Crystal record: PbFeCr4O8 (I-4m2)

The starting structure is that of MgFeCr4O8 (F-43m), with Mg replaced by Pb.

Method
VASP relaxed the atoms and the lattice in PBE+U, with PBE PAW potentials (O, Cr_pv, Fe_pv, Pb_d), a 520 eV cutoff, Gaussian smearing of 0.05 eV, U = 3.7 eV on Cr d, U = 5.3 eV on Fe d and 5×5×5 k-points along the computed cell's own vectors. r2SCAN was run once at that geometry, with no U, from the same starting spins. Its potential for Cr has the 3p shell in the core. The spins are collinear and spin–orbit coupling is left out, so no moment has an orbital part. An atom's moment is the part within a sphere round it, so the atoms' moments needn't add up to the cell's. In a test, such moments on V to Ni lay typically 0.2 to 0.4 μB from measured ordered moments. In a test, a search of spin orders like the one below ended with antiparallel spins for three in four known antiferromagnets, and with parallel ones for seven in eight ferromagnets.

Computing times, on virtual CPUs of a shared Intel Xeon server
Method | k-points | Work | Runs | Total CPU time
PBE+U (VASP) | 5×5×5 | 1 cell of 14 atoms, relaxed | 7 | 50 min
r2SCAN (VASP) | 5×5×5 | 1 cell of 14 atoms, fixed geometry | 1 | 28 min
A total includes any relaxation, mostly from another method's geometry, and further runs for band edges, spin states, other properties or references, whose cells and meshes can differ.

The relaxed crystal lies within 0.1 Å of the higher symmetry F-43m. In a test of crystals so near a higher symmetry, about one in twenty had stopped over 1 meV per atom short of its minimum. The PBE+U formation energy is against the pure elements, each relaxed by the same method but with no U on Cr or Fe. It includes the fitted corrections of Wang et al. (2021) that the Materials Project uses: −0.687 eV for each O, −1.999 eV for each Cr and −2.256 eV for each Fe. In a test on known compounds, such values lay typically 0.05 eV per atom from measured enthalpies, and over 0.18 in one case of ten. It doesn't show whether the crystal is stable against other compounds.

Results
Net spin moment of the 14-atom cell: PBE+U gives 4.00 μB, r2SCAN gives 4.00 μB
Formation energy: PBE+U gives −2.067 eV/atom
Volume: PBE+U gives 12.20 Å³ per atom

In PBE+U the state given has antiparallel spins that don't cancel, and a gap at the computed k-points. Its spins started with sizes of 4 μB on Cr and 5 μB on Fe. The crystal was first relaxed from a start with parallel spins, and two other patterns of signs were then tried at that geometry. The lower lay 205 meV per atom of Cr or Fe below the first state, so it was relaxed in its turn and is the one given. The first had parallel spins, with a net moment of 16.00 μB for this cell. An order that wasn't tried may lie lower. The relaxation kept the symmetry of the atoms and their starting spins. Any distortions of under 0.02 Å were then averaged out. The crystal started in the space group F-43m and ended in I-4m2. That change may belong to this one state at 0 K, and need not be seen in a sample.

Structure
The crystal is tetragonal (I-4m2). Its 14-atom cell in extended XYZ format, in Å:
14
Lattice="0 4.4263 4.393 4.393 0 4.393 4.393 4.4263 0" pbc="T T T"
O 3.095 1.317 3.095
O 1.298 1.317 1.298
O 1.298 3.109 3.095
O 3.095 3.109 1.298
O 3.406 5.406 3.406
O 5.38 5.406 5.38
O 5.38 3.446 3.406
O 3.406 3.446 5.38
Cr 5.489 3.322 5.489
Cr 3.297 3.322 3.297
Cr 3.297 5.531 5.489
Cr 5.489 5.531 3.297
Fe 6.59 6.639 6.59
Pb 0 0 0

Spin moments in μB, in the same order of atoms:
PBE+U: 0.02 0.02 −0.01 −0.01 0.02 0.02 0.00 0.00 2.97 2.97 −2.95 −2.95 3.74 0.00
r2SCAN: 0.01 0.01 0.00 0.00 0.05 0.05 0.05 0.05 2.90 2.90 −2.89 −2.89 3.62 0.01